Relaxed structures: Ir6Zn3Al2Ga

Shear strain was applied to Ir6Zn3Al2Ga between [001] and [010]. The strain is the decrease of the right angle between them, in hundredths of a radian. Indices refer to the conventional cell of the ordered crystal (Immm). On the cubic axes of the simpler crystal in which Ga and Al aren't told apart, [001] is of the type <110> and [010] is of the type <100>. Only the atoms relaxed in the strained cells.

Ir6Zn3Al2Ga (Immm), +1.2% shear strain between [001] and [010], relaxed in r2SCAN:
{"group": "C2/m", "cell": {"a": 14.002, "b": 4.24, "c": 6.006, "beta": 114.71}, "sites": [["Al", "4i", 0.1664, 0.5, 0.1665], ["Ga", "2c", 0, 0, 0.5], ["Ir", "4i", 0.0001, 0.5, 0.2501], ["Ir", "4i", 0.1667, 0, 0.4169], ["Ir", "4i", 0.167, 0, 0.9169], ["Zn", "2a", 0, 0, 0], ["Zn", "4i", 0.168, 0.5, 0.6681]]}

Ir6Zn3Al2Ga (Immm), +1.2% shear strain between [001] and [010], relaxed in PBEsol:
{"group": "C2/m", "cell": {"a": 13.967, "b": 4.23, "c": 5.99, "beta": 114.71}, "sites": [["Al", "4i", 0.1664, 0.5, 0.1665], ["Ga", "2c", 0, 0, 0.5], ["Ir", "4i", 0.0001, 0.5, 0.2504], ["Ir", "4i", 0.1666, 0, 0.417], ["Ir", "4i", 0.1669, 0, 0.9167], ["Zn", "2a", 0, 0, 0], ["Zn", "4i", 0.1681, 0.5, 0.6682]]}

Ir6Zn3Al2Ga (Immm), +1.2% shear strain between [001] and [010], relaxed in HSE06:
{"group": "C2/m", "cell": {"a": 13.994, "b": 4.237, "c": 6.002, "beta": 114.71}, "sites": [["Al", "4i", 0.1665, 0.5, 0.1665], ["Ga", "2c", 0, 0, 0.5], ["Ir", "4i", 0.0001, 0.5, 0.2495], ["Ir", "4i", 0.1669, 0, 0.4168], ["Ir", "4i", 0.1672, 0, 0.9174], ["Zn", "2a", 0, 0, 0], ["Zn", "4i", 0.1676, 0.5, 0.6677]]}

Ir6Zn3Al2Ga (Immm), +2.4% shear strain between [001] and [010], relaxed in r2SCAN:
{"group": "C2/m", "cell": {"a": 13.938, "b": 4.24, "c": 6.006, "beta": 114.14}, "sites": [["Al", "4i", 0.1664, 0.5, 0.1666], ["Ga", "2c", 0, 0, 0.5], ["Ir", "4i", 0.0001, 0.5, 0.2501], ["Ir", "4i", 0.1665, 0, 0.4169], ["Ir", "4i", 0.1671, 0, 0.9172], ["Zn", "2a", 0, 0, 0], ["Zn", "4i", 0.168, 0.5, 0.6682]]}

Ir6Zn3Al2Ga (Immm), +2.4% shear strain between [001] and [010], relaxed in PBEsol:
{"group": "C2/m", "cell": {"a": 13.902, "b": 4.23, "c": 5.991, "beta": 114.14}, "sites": [["Al", "4i", 0.1664, 0.5, 0.1665], ["Ga", "2c", 0, 0, 0.5], ["Ir", "4i", 0.0001, 0.5, 0.2504], ["Ir", "4i", 0.1664, 0, 0.4169], ["Ir", "4i", 0.167, 0, 0.9169], ["Zn", "2a", 0, 0, 0], ["Zn", "4i", 0.1681, 0.5, 0.6682]]}

Ir6Zn3Al2Ga (Immm), +2.4% shear strain between [001] and [010], relaxed in HSE06:
{"group": "C2/m", "cell": {"a": 13.93, "b": 4.237, "c": 6.003, "beta": 114.14}, "sites": [["Al", "4i", 0.1665, 0.5, 0.1666], ["Ga", "2c", 0, 0, 0.5], ["Ir", "4i", 0.0002, 0.5, 0.2496], ["Ir", "4i", 0.1667, 0, 0.4167], ["Ir", "4i", 0.1673, 0, 0.9177], ["Zn", "2a", 0, 0, 0], ["Zn", "4i", 0.1676, 0.5, 0.6678]]}

Ir6Zn3Al2Ga (Immm), +3.6% shear strain between [001] and [010], relaxed in r2SCAN:
{"group": "C2/m", "cell": {"a": 13.873, "b": 4.24, "c": 6.007, "beta": 113.58}, "sites": [["Al", "4i", 0.1664, 0.5, 0.1666], ["Ga", "2c", 0, 0, 0.5], ["Ir", "4i", 0.0002, 0.5, 0.2502], ["Ir", "4i", 0.1664, 0, 0.4169], ["Ir", "4i", 0.1673, 0, 0.9175], ["Zn", "2a", 0, 0, 0], ["Zn", "4i", 0.168, 0.5, 0.6683]]}

Ir6Zn3Al2Ga (Immm), +3.6% shear strain between [001] and [010], relaxed in PBEsol:
{"group": "C2/m", "cell": {"a": 13.838, "b": 4.23, "c": 5.991, "beta": 113.57}, "sites": [["Al", "4i", 0.1664, 0.5, 0.1666], ["Ga", "2c", 0, 0, 0.5], ["Ir", "4i", 0.0002, 0.5, 0.2505], ["Ir", "4i", 0.1663, 0, 0.4169], ["Ir", "4i", 0.1672, 0, 0.9172], ["Zn", "2a", 0, 0, 0], ["Zn", "4i", 0.1681, 0.5, 0.6683]]}

Ir6Zn3Al2Ga (Immm), +3.6% shear strain between [001] and [010], relaxed in HSE06:
{"group": "C2/m", "cell": {"a": 13.865, "b": 4.237, "c": 6.003, "beta": 113.58}, "sites": [["Al", "4i", 0.1665, 0.5, 0.1667], ["Ga", "2c", 0, 0, 0.5], ["Ir", "4i", 0.0003, 0.5, 0.2497], ["Ir", "4i", 0.1666, 0, 0.4167], ["Ir", "4i", 0.1675, 0, 0.9179], ["Zn", "2a", 0, 0, 0], ["Zn", "4i", 0.1676, 0.5, 0.6679]]}
